Relaxed structures: GeSb2Te4

Films of GeSb2Te4 with (10-11) faces were cut to different thicknesses. Each has the bulk's composition, and bare surfaces. Indices refer to the conventional cell of the ordered crystal (R-3m). The in-plane lattice was held at the bulk's, and all atoms relaxed.

The (10-11) surface of GeSb2Te4 (R-3m), 3.8 Å film, relaxed in PBEsol:
7
Lattice="13.1702 0.0059 0 -0.6859 4.1889 0 0 0 16.2491" pbc="T T F"
Te 4.628 0.758 6.181
Sb 6.074 3.145 7.043
Te 2.129 0.349 7.593
Ge 0.001 2.151 8.125
Te 11.043 3.959 8.656
Sb 7.098 1.162 9.206
Te 8.545 3.55 10.068

The (10-11) surface of GeSb2Te4 (R-3m), 7.6 Å film, relaxed in PBEsol:
14
Lattice="13.1702 0.0059 0 -0.6859 4.1889 0 0 0 20.026" pbc="T T F"
Te 4.598 0.753 6.322
Sb 5.851 3.109 7.273
Te 10.707 3.904 7.838
Te 2.093 0.343 8.726
Ge 12.663 2.073 8.752
Sb 7.941 1.3 9.025
Te 3.995 2.805 9.672
Te 9.178 3.653 10.354
Sb 5.917 0.969 11.001
Ge 1.196 0.196 11.274
Te 11.766 1.927 11.3
Te 2.466 2.554 12.188
Sb 7.322 3.349 12.753
Te 9.261 1.516 13.704

The (10-11) surface of GeSb2Te4 (R-3m), 11.3 Å film, relaxed in PBEsol:
21
Lattice="13.1702 0.0059 0 -0.6859 4.1889 0 0 0 23.803" pbc="T T F"
Te 4.376 0.717 6.365
Te 11.957 4.108 6.981
Sb 5.347 3.026 7.683
Ge 0.016 2.153 8.411
Sb 7.887 1.291 8.828
Te 2.236 0.366 9.316
Te 9.27 3.669 9.732
Te 3.845 2.78 10.233
Te 11.851 1.94 10.743
Sb 6.266 1.026 11.248
Ge 0.688 0.113 11.902
Sb 7.594 3.394 12.555
Te 2.009 2.48 13.06
Te 10.015 1.64 13.57
Te 4.59 0.752 14.071
Te 11.624 4.054 14.487
Sb 5.973 3.129 14.975
Ge 0.674 2.261 15.392
Sb 8.513 1.394 16.12
Te 1.903 0.312 16.822
Te 9.484 3.703 17.438
